Relaxed structures: Sc3AlO

In Sc3AlO, every O atom was replaced by C or N. Each began in the structure of Sc3AlO, and the atoms and the lattice relaxed within its symmetry.

Sc3AlO (P63/mmc), relaxed in PBEsol (our DFT code):
{"group": "P6_3/mmc", "cell": {"a": 6.151, "c": 5.088}, "sites": [["Al", "2c", "1/3", "2/3", 0.25], ["O", "2a", 0, 0, 0], ["Sc", "6h", 0.1669, 0.3338, 0.75]]}

Sc3AlO (P63/mmc), relaxed in rev-vdW-DF2 (VASP):
{"group": "P6_3/mmc", "cell": {"a": 6.178, "c": 5.122}, "sites": [["Al", "2c", "1/3", "2/3", 0.25], ["O", "2a", 0, 0, 0], ["Sc", "6h", 0.1675, 0.3351, 0.75]]}

Sc3AlO (P63/mmc), relaxed in MS-PBEl (VASP):
{"group": "P6_3/mmc", "cell": {"a": 6.266, "c": 5.188}, "sites": [["Al", "2c", "1/3", "2/3", 0.25], ["O", "2a", 0, 0, 0], ["Sc", "6h", 0.1674, 0.3349, 0.75]]}

Sc3AlO (P63/mmc), relaxed in r2SCAN+rVV10 (our DFT code):
{"group": "P6_3/mmc", "cell": {"a": 6.187, "c": 5.116}, "sites": [["Al", "2c", "1/3", "2/3", 0.25], ["O", "2a", 0, 0, 0], ["Sc", "6h", 0.1673, 0.3346, 0.75]]}

Sc3AlO (P63/mmc), relaxed in HSE06 (our DFT code):
{"group": "P6_3/mmc", "cell": {"a": 6.203, "c": 5.126}, "sites": [["Al", "2c", "1/3", "2/3", 0.25], ["O", "2a", 0, 0, 0], ["Sc", "6h", 0.1676, 0.3352, 0.75]]}

Sc3AlO (P63/mmc), relaxed in HSE12 (our DFT code):
{"group": "P6_3/mmc", "cell": {"a": 6.196, "c": 5.122}, "sites": [["Al", "2c", "1/3", "2/3", 0.25], ["O", "2a", 0, 0, 0], ["Sc", "6h", 0.1678, 0.3356, 0.75]]}

Sc3AlO (P63/mmc), relaxed in LDA (CP2K):
{"group": "P6_3/mmc", "cell": {"a": 6.072, "c": 5.04}, "sites": [["Al", "2c", "1/3", "2/3", 0.25], ["O", "2a", 0, 0, 0], ["Sc", "6h", 0.167, 0.3341, 0.75]]}

Sc3AlC (P63/mmc), relaxed in r2SCAN (our DFT code):
{"group": "P6_3/mmc", "cell": {"a": 6.335, "c": 5.38}, "sites": [["Al", "2c", "1/3", "2/3", 0.25], ["C", "2a", 0, 0, 0], ["Sc", "6h", 0.1607, 0.3214, 0.75]]}

Sc3AlC (P63/mmc), relaxed in PBEsol (our DFT code):
{"group": "P6_3/mmc", "cell": {"a": 6.29, "c": 5.268}, "sites": [["Al", "2c", "1/3", "2/3", 0.25], ["C", "2a", 0, 0, 0], ["Sc", "6h", 0.1626, 0.3251, 0.75]]}

Sc3AlC (P63/mmc), relaxed in rev-vdW-DF2 (VASP):
{"group": "P6_3/mmc", "cell": {"a": 6.309, "c": 5.307}, "sites": [["Al", "2c", "1/3", "2/3", 0.25], ["C", "2a", 0, 0, 0], ["Sc", "6h", 0.1629, 0.3258, 0.75]]}

Sc3AlC (P63/mmc), relaxed in MS-PBEl (VASP):
{"group": "P6_3/mmc", "cell": {"a": 6.397, "c": 5.375}, "sites": [["Al", "2c", "1/3", "2/3", 0.25], ["C", "2a", 0, 0, 0], ["Sc", "6h", 0.1622, 0.3243, 0.75]]}

Sc3AlC (P63/mmc), relaxed in r2SCAN+rVV10 (our DFT code):
{"group": "P6_3/mmc", "cell": {"a": 6.326, "c": 5.333}, "sites": [["Al", "2c", "1/3", "2/3", 0.25], ["C", "2a", 0, 0, 0], ["Sc", "6h", 0.1618, 0.3235, 0.75]]}

Sc3AlC (P63/mmc), relaxed in HSE06 (our DFT code):
{"group": "P6_3/mmc", "cell": {"a": 6.331, "c": 5.436}, "sites": [["Al", "2c", "1/3", "2/3", 0.25], ["C", "2a", 0, 0, 0], ["Sc", "6h", 0.1585, 0.3171, 0.75]]}

Sc3AlC (P63/mmc), relaxed in HSE12 (our DFT code):
{"group": "P6_3/mmc", "cell": {"a": 6.328, "c": 5.435}, "sites": [["Al", "2c", "1/3", "2/3", 0.25], ["C", "2a", 0, 0, 0], ["Sc", "6h", 0.1583, 0.3167, 0.75]]}

Sc3AlC (P63/mmc), relaxed in LDA (CP2K):
{"group": "P6_3/mmc", "cell": {"a": 6.22, "c": 5.218}, "sites": [["Al", "2c", "1/3", "2/3", 0.25], ["C", "2a", 0, 0, 0], ["Sc", "6h", 0.1631, 0.3262, 0.75]]}

Sc3AlN (P63/mmc), relaxed in PBEsol (our DFT code):
{"group": "P6_3/mmc", "cell": {"a": 6.156, "c": 5.263}, "sites": [["Al", "2c", "1/3", "2/3", 0.25], ["N", "2a", 0, 0, 0], ["Sc", "6h", 0.161, 0.3219, 0.75]]}

Sc3AlN (P63/mmc), relaxed in rev-vdW-DF2 (VASP):
{"group": "P6_3/mmc", "cell": {"a": 6.178, "c": 5.298}, "sites": [["Al", "2c", "1/3", "2/3", 0.25], ["N", "2a", 0, 0, 0], ["Sc", "6h", 0.1616, 0.3231, 0.75]]}

Sc3AlN (P63/mmc), relaxed in MS-PBEl (VASP):
{"group": "P6_3/mmc", "cell": {"a": 6.26, "c": 5.365}, "sites": [["Al", "2c", "1/3", "2/3", 0.25], ["N", "2a", 0, 0, 0], ["Sc", "6h", 0.1614, 0.3227, 0.75]]}

Sc3AlN (P63/mmc), relaxed in r2SCAN+rVV10 (our DFT code):
{"group": "P6_3/mmc", "cell": {"a": 6.193, "c": 5.297}, "sites": [["Al", "2c", "1/3", "2/3", 0.25], ["N", "2a", 0, 0, 0], ["Sc", "6h", 0.161, 0.322, 0.75]]}

Sc3AlN (P63/mmc), relaxed in HSE06 (our DFT code):
{"group": "P6_3/mmc", "cell": {"a": 6.212, "c": 5.308}, "sites": [["Al", "2c", "1/3", "2/3", 0.25], ["N", "2a", 0, 0, 0], ["Sc", "6h", 0.1601, 0.3202, 0.75]]}

Sc3AlN (P63/mmc), relaxed in HSE12 (our DFT code):
{"group": "P6_3/mmc", "cell": {"a": 6.208, "c": 5.306}, "sites": [["Al", "2c", "1/3", "2/3", 0.25], ["N", "2a", 0, 0, 0], ["Sc", "6h", 0.1601, 0.3202, 0.75]]}

Sc3AlN (P63/mmc), relaxed in LDA (CP2K):
{"group": "P6_3/mmc", "cell": {"a": 6.084, "c": 5.216}, "sites": [["Al", "2c", "1/3", "2/3", 0.25], ["N", "2a", 0, 0, 0], ["Sc", "6h", 0.1614, 0.3228, 0.75]]}

Sc3AlC (P63/mmc), held on the lattice of Sc3AlO, relaxed in r2SCAN (our DFT code):
{"group": "P6_3/mmc", "cell": {"a": 6.202, "c": 5.129}, "sites": [["Al", "2c", "1/3", "2/3", 0.25], ["C", "2a", 0, 0, 0], ["Sc", "6h", 0.1657, 0.3315, 0.75]]}

Sc3AlC (P63/mmc), held on the lattice of Sc3AlO, relaxed in PBEsol (our DFT code):
{"group": "P6_3/mmc", "cell": {"a": 6.151, "c": 5.088}, "sites": [["Al", "2c", "1/3", "2/3", 0.25], ["C", "2a", 0, 0, 0], ["Sc", "6h", 0.1665, 0.3331, 0.75]]}

Sc3AlC (P63/mmc), held on the lattice of Sc3AlO, relaxed in rev-vdW-DF2 (VASP):
{"group": "P6_3/mmc", "cell": {"a": 6.178, "c": 5.122}, "sites": [["Al", "2c", "1/3", "2/3", 0.25], ["C", "2a", 0, 0, 0], ["Sc", "6h", 0.1668, 0.3335, 0.75]]}

Sc3AlC (P63/mmc), held on the lattice of Sc3AlO, relaxed in MS-PBEl (VASP):
{"group": "P6_3/mmc", "cell": {"a": 6.266, "c": 5.188}, "sites": [["Al", "2c", "1/3", "2/3", 0.25], ["C", "2a", 0, 0, 0], ["Sc", "6h", 0.1661, 0.3323, 0.75]]}

Sc3AlC (P63/mmc), held on the lattice of Sc3AlO, relaxed in r2SCAN+rVV10 (our DFT code):
{"group": "P6_3/mmc", "cell": {"a": 6.187, "c": 5.116}, "sites": [["Al", "2c", "1/3", "2/3", 0.25], ["C", "2a", 0, 0, 0], ["Sc", "6h", 0.1661, 0.3323, 0.75]]}

Sc3AlC (P63/mmc), held on the lattice of Sc3AlO, relaxed in HSE06 (our DFT code):
{"group": "P6_3/mmc", "cell": {"a": 6.203, "c": 5.126}, "sites": [["Al", "2c", "1/3", "2/3", 0.25], ["C", "2a", 0, 0, 0], ["Sc", "6h", 0.1646, 0.3292, 0.75]]}

Sc3AlC (P63/mmc), held on the lattice of Sc3AlO, relaxed in HSE12 (our DFT code):
{"group": "P6_3/mmc", "cell": {"a": 6.196, "c": 5.122}, "sites": [["Al", "2c", "1/3", "2/3", 0.25], ["C", "2a", 0, 0, 0], ["Sc", "6h", 0.1645, 0.3289, 0.75]]}

Sc3AlC (P63/mmc), held on the lattice of Sc3AlO, relaxed in LDA (CP2K):
{"group": "P6_3/mmc", "cell": {"a": 6.072, "c": 5.04}, "sites": [["Al", "2c", "1/3", "2/3", 0.25], ["C", "2a", 0, 0, 0], ["Sc", "6h", 0.1673, 0.3346, 0.75]]}
